Crystal record: InAl7P8 (R3m)

InAl7P8 was modelled from GaAl7P8 (R3m; itself made from AlP by substitution) by replacing Ga by In.

How was it computed?
We optimised the atoms and lattice with plane-wave PBEsol in VASP, keeping the symmetry. We then ran r2SCAN (VASP) on the result. For comparison we relaxed it with the machine-learned potential PET-MAD-S 1.6.

Computing times, on virtual CPUs of a shared server
Method | k-points | One run
PBEsol (VASP) | 7×7×7 | 3.4 min on 4 CPUs
r2SCAN (VASP) | 7×7×7 | 30 min on 4 CPUs
PET-MAD-S 1.6 | n/a | under 1 s on 1 CPU
One run is the wall time to compute the 16-atom cell from scratch, at fixed geometry with those k-points, plus any analysis of its bands, orbitals and charges, which differs between methods.

The formation energy's elemental references include orthorhombic P.

What does the calculation predict?
Band gap (eV): PBEsol gives 0.90, r2SCAN gives 1.31
Formation energy (eV/atom): PBEsol gives −0.516, PET-MAD-S 1.6 gives −0.679
Volume per atom (Å³): PBEsol gives 21.04, PET-MAD-S 1.6 gives 21.13
Bulk modulus (GPa): PET-MAD-S 1.6 gives 78
Harmonic-mean electron mass (m_e): PBEsol gives 0.330

In PBEsol the gap is indirect; the valence edge is mainly P p; the conduction edge is mainly Al p and P s.

What is known of its stability?
At 0 K, PET-MAD-S 1.6 finds no imaginary vibration in a supercell of 64 atoms.

Where are the atoms?
The crystal is trigonal (R3m). Its primitive cell in extended XYZ format, in Å:
16
Lattice="0 0 3.9034 0.2977 -3.3673 -1.9517 25.3153 3.3695 1.9517" pbc="T T T"
Al 0.092 0.008 3.903
Al 22.473 0.856 1.952
Al 15.938 -0.853 0
Al 12.713 -0.007 1.952
Al 9.483 0.838 3.903
Al 6.551 -1.683 0
Al 3.322 -0.838 1.952
P 24.835 1.065 1.952
P 21.614 1.911 3.903
P 18.28 -0.646 0
P 15.074 0.202 1.952
P 11.843 1.047 3.903
P 8.912 -1.474 0
P 5.682 -0.629 1.952
P 2.453 0.217 3.903
In 19.087 1.688 3.903